Relaxed structures: Cd5STe4

In Cd5STe4, every Cd atom was replaced by Mg, Zn, Hg or Pb. Each began in the structure of Cd5STe4, and the atoms and the lattice relaxed within its symmetry.

Mg5STe4 (R3m), relaxed in PBEsol (VASP):
{"group": "R3m", "cell": {"a": 4.434, "c": 54.654}, "sites": [["Mg", "3a", 0, 0, 0.2028], ["Mg", "3a", 0, 0, 0.397], ["Mg", "3a", 0, 0, 0.6056], ["Mg", "3a", 0, 0, 0.7999], ["Mg", "3a", 0, 0, 0.9938], ["S", "3a", 0, 0, 0.9493], ["Te", "3a", 0, 0, 0.1519], ["Te", "3a", 0, 0, 0.346], ["Te", "3a", 0, 0, 0.5547], ["Te", "3a", 0, 0, 0.7489]]}

Hg5STe4 (Cm), held on the lattice of Cd5STe4, relaxed in PBEsol (VASP):
{"group": "Cm", "cell": {"a": 7.798, "b": 4.502, "c": 18.544, "beta": 98.1}, "sites": [["Hg", "2a", 0.1049, 0.5, 0.8147], ["Hg", "2a", 0.2023, 0, 0.6067], ["Hg", "2a", 0.2995, 0.5, 0.3995], ["Hg", "2a", 0.3978, 0, 0.1922], ["Hg", "2a", 0.4948, 0.5, 0.9856], ["S", "2a", 0.4491, 0.5, 0.8472], ["Te", "2a", 0.0539, 0.5, 0.6612], ["Te", "2a", 0.1514, 0, 0.4547], ["Te", "2a", 0.2497, 0.5, 0.2476], ["Te", "2a", 0.3466, 0, 0.0406]]}
